Cu2PI (P-6m2)

The starting structure is that of CuS (P6_3/mmc), with S replaced by equal parts of P and I in one ordered arrangement.

How was it computed?
We optimised the atoms and lattice with plane-wave PBE+D3(BJ) in GPAW, keeping the symmetry. For comparison we relaxed it with LDA (VASP).

Computing times, on virtual CPUs of a shared server
Method | k-points | One run
PBE+D3(BJ) (GPAW) | 9×9×2 | 1.7 min on 6 CPUs
LDA (VASP) | 9×9×2 | not given
r2SCAN+rVV10 (VASP) | 9×9×2 | not given
One run is the wall time to compute the 12-atom cell from scratch, at fixed geometry with those k-points, plus any analysis of its bands, orbitals and charges, which differs between methods.

A machine-learned potential finds that this structure, once disturbed, distorts and gains at least 268 meV per atom. The density of states is a broadened average over interpolated bands, and can be 20% or more from the value at the Fermi level itself. The formation energy's elemental references include the I2 molecule and orthorhombic P.

Where are the atoms?
Hexagonal, P-6m2 (No. 187), with a = 4.063 Å, c = 18.585 Å
P 2g (0, 0, 0.1332), 1c (1/3, 2/3, 0)
Cu 2h (1/3, 2/3, 0.1227), 2i (2/3, 1/3, 0.3546), 1e (2/3, 1/3, 0), 1d (1/3, 2/3, 1/2)
I 2g (0, 0, 0.3038), 1f (2/3, 1/3, 1/2)

What does the calculation predict?
Formation energy (eV/atom): PBE+D3(BJ) gives 0.266, LDA gives 0.174
Volume per atom (Å³): PBE+D3(BJ) gives 22.14, LDA gives 21.09
Density of states within 0.4 eV of E_F (states/eV per atom): PBE+D3(BJ) gives 0.39, LDA gives 0.36

It has no band gap in PBE+D3(BJ), and the states at the Fermi level are mainly P p and Cu d.

What is known of its stability?
In PBE+D3(BJ) it is unstable against its elements.